Relaxed structures: CaI2

In CaI2, a fraction x of the I atoms was replaced by Cl. Every composition used one cell of 12 atoms with 8 of these sites, and the atoms and the lattice relaxed.

CaI2 (R-3m), relaxed in r2SCAN+D3(BJ) (our DFT code):
{"group": "R-3m", "cell": {"a": 4.477, "c": 42.104}, "sites": [["Ca", "3a", 0, 0, 0], ["Ca", "3b", 0, 0, 0.5], ["I", "6c", 0, 0, 0.1247], ["I", "6c", 0, 0, 0.2914]]}

CaI2 (R-3m), relaxed in rVV10 (our DFT code):
{"group": "R-3m", "cell": {"a": 4.483, "c": 41.524}, "sites": [["Ca", "3a", 0, 0, 0], ["Ca", "3b", 0, 0, 0.5], ["I", "6c", 0, 0, 0.1235], ["I", "6c", 0, 0, 0.2902]]}

CaI2 (R-3m), relaxed in vdW-DF3-opt1 (Quantum ESPRESSO):
{"group": "R-3m", "cell": {"a": 4.422, "c": 41.501}, "sites": [["Ca", "3a", 0, 0, 0], ["Ca", "3b", 0, 0, 0.5], ["I", "6c", 0, 0, 0.1239], ["I", "6c", 0, 0, 0.2905]]}

CaI2 (R-3m), relaxed in r2SCAN+rVV10 (our DFT code):
{"group": "R-3m", "cell": {"a": 4.469, "c": 41.936}, "sites": [["Ca", "3a", 0, 0, 0], ["Ca", "3b", 0, 0, 0.5], ["I", "6c", 0, 0, 0.1244], ["I", "6c", 0, 0, 0.2911]]}

CaI2 (R-3m), relaxed in HSE06+D3(BJ) (our DFT code):
{"group": "R-3m", "cell": {"a": 4.409, "c": 40.846}, "sites": [["Ca", "3a", 0, 0, 0], ["Ca", "3b", 0, 0, 0.5], ["I", "6c", 0, 0, 0.1233], ["I", "6c", 0, 0, 0.29]]}

Ca4I5Cl3 (Cm), relaxed in rVV10 (our DFT code):
{"group": "Cm", "cell": {"a": 27.071, "b": 4.349, "c": 7.447, "beta": 100.73}, "sites": [["Ca", "2a", 0.0016, 0.5, 0.5508], ["Ca", "2a", 0.0047, 0, 0.0506], ["Ca", "2a", 0.2422, 0, 0.7031], ["Ca", "2a", 0.2433, 0.5, 0.1911], ["Cl", "2a", 0.0493, 0, 0.4155], ["Cl", "2a", 0.1961, 0, 0.0016], ["Cl", "2a", 0.4547, 0.5, 0.6902], ["I", "2a", 0.0758, 0.5, 0.9329], ["I", "2a", 0.1722, 0.5, 0.4827], ["I", "2a", 0.3129, 0, 0.416], ["I", "2a", 0.3139, 0.5, 0.9047], ["I", "2a", 0.4333, 0, 0.161]]}

Ca4I5Cl3 (Cm), relaxed in r2SCAN+rVV10 (our DFT code):
{"group": "Cm", "cell": {"a": 27.372, "b": 4.331, "c": 7.424, "beta": 100.34}, "sites": [["Ca", "2a", 0.0023, 0.5, 0.5487], ["Ca", "2a", 0.0044, 0, 0.0486], ["Ca", "2a", 0.2426, 0, 0.7056], ["Ca", "2a", 0.2428, 0.5, 0.1924], ["Cl", "2a", 0.0486, 0, 0.4112], ["Cl", "2a", 0.1968, 0, 0.0036], ["Cl", "2a", 0.4564, 0.5, 0.6893], ["I", "2a", 0.0742, 0.5, 0.9302], ["I", "2a", 0.174, 0.5, 0.4879], ["I", "2a", 0.3109, 0, 0.4142], ["I", "2a", 0.3125, 0.5, 0.9063], ["I", "2a", 0.4346, 0, 0.162]]}

Ca4I5Cl3 (Cm), relaxed in HSE06+D3(BJ) (our DFT code):
{"group": "Cm", "cell": {"a": 26.583, "b": 4.295, "c": 7.351, "beta": 100.62}, "sites": [["Ca", "2a", 0.0004, 0.5, 0.5483], ["Ca", "2a", 0.0049, 0, 0.0484], ["Ca", "2a", 0.2422, 0, 0.7051], ["Ca", "2a", 0.2443, 0.5, 0.1948], ["Cl", "2a", 0.0491, 0, 0.4141], ["Cl", "2a", 0.1964, 0, 0.006], ["Cl", "2a", 0.4533, 0.5, 0.6886], ["I", "2a", 0.0757, 0.5, 0.928], ["I", "2a", 0.1724, 0.5, 0.4842], ["I", "2a", 0.314, 0, 0.4196], ["I", "2a", 0.3143, 0.5, 0.905], ["I", "2a", 0.4331, 0, 0.1578]]}

CaICl (C2/m), relaxed in rVV10 (our DFT code):
{"group": "C2/m", "cell": {"a": 26.603, "b": 4.319, "c": 7.333, "beta": 104.4}, "sites": [["Ca", "2a", 0, 0, 0], ["Ca", "2d", 0, 0.5, 0.5], ["Ca", "4i", 0.2496, 0.5, 0.2382], ["Cl", "4i", 0.0492, 0, 0.3755], ["Cl", "4i", 0.1989, 0, 0.0431], ["I", "4i", 0.0749, 0.5, 0.9069], ["I", "4i", 0.177, 0.5, 0.5162]]}

CaICl (C2/m), relaxed in vdW-DF3-opt1 (Quantum ESPRESSO):
{"group": "C2/m", "cell": {"a": 26.635, "b": 4.259, "c": 7.236, "beta": 104.7}, "sites": [["Ca", "2a", 0, 0, 0], ["Ca", "2d", 0, 0.5, 0.5], ["Ca", "4i", 0.2494, 0.5, 0.2381], ["Cl", "4i", 0.049, 0, 0.3772], ["Cl", "4i", 0.1989, 0, 0.0405], ["I", "4i", 0.0741, 0.5, 0.9083], ["I", "4i", 0.1778, 0.5, 0.5159]]}

CaICl (C2/m), relaxed in r2SCAN+rVV10 (our DFT code):
{"group": "C2/m", "cell": {"a": 26.941, "b": 4.299, "c": 7.312, "beta": 104.72}, "sites": [["Ca", "2a", 0, 0, 0], ["Ca", "2d", 0, 0.5, 0.5], ["Ca", "4i", 0.2493, 0.5, 0.2377], ["Cl", "4i", 0.0482, 0, 0.3761], ["Cl", "4i", 0.1997, 0, 0.0409], ["I", "4i", 0.0733, 0.5, 0.9077], ["I", "4i", 0.1787, 0.5, 0.5164]]}

CaICl (C2/m), relaxed in HSE06+D3(BJ) (our DFT code):
{"group": "C2/m", "cell": {"a": 26.28, "b": 4.271, "c": 7.245, "beta": 104.78}, "sites": [["Ca", "2a", 0, 0, 0], ["Ca", "2d", 0, 0.5, 0.5], ["Ca", "4i", 0.2497, 0.5, 0.2386], ["Cl", "4i", 0.0494, 0, 0.3771], ["Cl", "4i", 0.1987, 0, 0.0419], ["I", "4i", 0.0747, 0.5, 0.9083], ["I", "4i", 0.1771, 0.5, 0.5147]]}

CaICl (C2/m), relaxed in LDA (CP2K):
{"group": "C2/m", "cell": {"a": 26.004, "b": 4.232, "c": 7.178, "beta": 105.26}, "sites": [["Ca", "2a", 0, 0, 0], ["Ca", "2d", 0, 0.5, 0.5], ["Ca", "4i", 0.2495, 0.5, 0.2398], ["Cl", "4i", 0.05, 0, 0.3798], ["Cl", "4i", 0.1982, 0, 0.0389], ["I", "4i", 0.0748, 0.5, 0.9105], ["I", "4i", 0.1768, 0.5, 0.5138]]}

Ca2ICl3 (Cm), relaxed in rVV10 (our DFT code):
{"group": "Cm", "cell": {"a": 24.826, "b": 4.209, "c": 7.248, "beta": 95.78}, "sites": [["Ca", "2a", 0.0049, 0.5, 0.5132], ["Ca", "2a", 0.0052, 0, 0.9998], ["Ca", "2a", 0.2534, 0, 0.7524], ["Ca", "2a", 0.2544, 0.5, 0.2409], ["Cl", "2a", 0.0566, 0, 0.3524], ["Cl", "2a", 0.0609, 0.5, 0.8657], ["Cl", "2a", 0.1979, 0, 0.063], ["Cl", "2a", 0.3072, 0, 0.4379], ["Cl", "2a", 0.3084, 0.5, 0.9247], ["Cl", "2a", 0.4487, 0.5, 0.6534], ["I", "2a", 0.1755, 0.5, 0.5513], ["I", "2a", 0.4268, 0, 0.1453]]}

Ca2ICl3 (Cm), relaxed in r2SCAN+rVV10 (our DFT code):
{"group": "Cm", "cell": {"a": 25.153, "b": 4.191, "c": 7.215, "beta": 95.77}, "sites": [["Ca", "2a", 0.005, 0.5, 0.5125], ["Ca", "2a", 0.005, 0, 0.9998], ["Ca", "2a", 0.2534, 0, 0.7526], ["Ca", "2a", 0.254, 0.5, 0.2412], ["Cl", "2a", 0.0558, 0, 0.3524], ["Cl", "2a", 0.0595, 0.5, 0.8647], ["Cl", "2a", 0.199, 0, 0.0628], ["Cl", "2a", 0.3058, 0, 0.4371], ["Cl", "2a", 0.3072, 0.5, 0.9259], ["Cl", "2a", 0.4502, 0.5, 0.6531], ["I", "2a", 0.1769, 0.5, 0.5526], ["I", "2a", 0.4283, 0, 0.1452]]}

Ca2ICl3 (Cm), relaxed in HSE06+D3(BJ) (our DFT code):
{"group": "Cm", "cell": {"a": 24.363, "b": 4.173, "c": 7.19, "beta": 95.91}, "sites": [["Ca", "2a", 0.0041, 0.5, 0.5144], ["Ca", "2a", 0.006, 0, 0.0008], ["Ca", "2a", 0.2535, 0, 0.7516], ["Ca", "2a", 0.2545, 0.5, 0.24], ["Cl", "2a", 0.0563, 0, 0.3548], ["Cl", "2a", 0.0615, 0.5, 0.8657], ["Cl", "2a", 0.1973, 0, 0.0617], ["Cl", "2a", 0.3076, 0, 0.4375], ["Cl", "2a", 0.3086, 0.5, 0.924], ["Cl", "2a", 0.4478, 0.5, 0.6553], ["I", "2a", 0.1757, 0.5, 0.55], ["I", "2a", 0.4271, 0, 0.1444]]}

CaCl2 (R-3m), relaxed in r2SCAN+D3(BJ) (our DFT code):
{"group": "R-3m", "cell": {"a": 4.091, "c": 34.141}, "sites": [["Ca", "3a", 0, 0, 0], ["Ca", "3b", 0, 0, 0.5], ["Cl", "6c", 0, 0, 0.1259], ["Cl", "6c", 0, 0, 0.2926]]}

CaCl2 (R-3m), relaxed in rVV10 (our DFT code):
{"group": "R-3m", "cell": {"a": 4.11, "c": 33.664}, "sites": [["Ca", "3a", 0, 0, 0], ["Ca", "3b", 0, 0, 0.5], ["Cl", "6c", 0, 0, 0.125], ["Cl", "6c", 0, 0, 0.2918]]}

CaCl2 (R-3m), relaxed in vdW-DF3-opt1 (Quantum ESPRESSO):
{"group": "R-3m", "cell": {"a": 4.055, "c": 33.636}, "sites": [["Ca", "3a", 0, 0, 0], ["Ca", "3b", 0, 0, 0.5], ["Cl", "6c", 0, 0, 0.1252], ["Cl", "6c", 0, 0, 0.292]]}

CaCl2 (R-3m), relaxed in r2SCAN+rVV10 (our DFT code):
{"group": "R-3m", "cell": {"a": 4.089, "c": 34.092}, "sites": [["Ca", "3a", 0, 0, 0], ["Ca", "3b", 0, 0, 0.5], ["Cl", "6c", 0, 0, 0.1258], ["Cl", "6c", 0, 0, 0.2925]]}

CaCl2 (R-3m), relaxed in HSE06+D3(BJ) (our DFT code):
{"group": "R-3m", "cell": {"a": 4.087, "c": 33.164}, "sites": [["Ca", "3a", 0, 0, 0], ["Ca", "3b", 0, 0, 0.5], ["Cl", "6c", 0, 0, 0.1252], ["Cl", "6c", 0, 0, 0.2919]]}

CaCl2 (R-3m), relaxed in LDA (CP2K):
{"group": "R-3m", "cell": {"a": 4.064, "c": 31.709}, "sites": [["Ca", "3a", 0, 0, 0], ["Ca", "3b", 0, 0, 0.5], ["Cl", "6c", 0, 0, 0.1239], ["Cl", "6c", 0, 0, 0.2907]]}
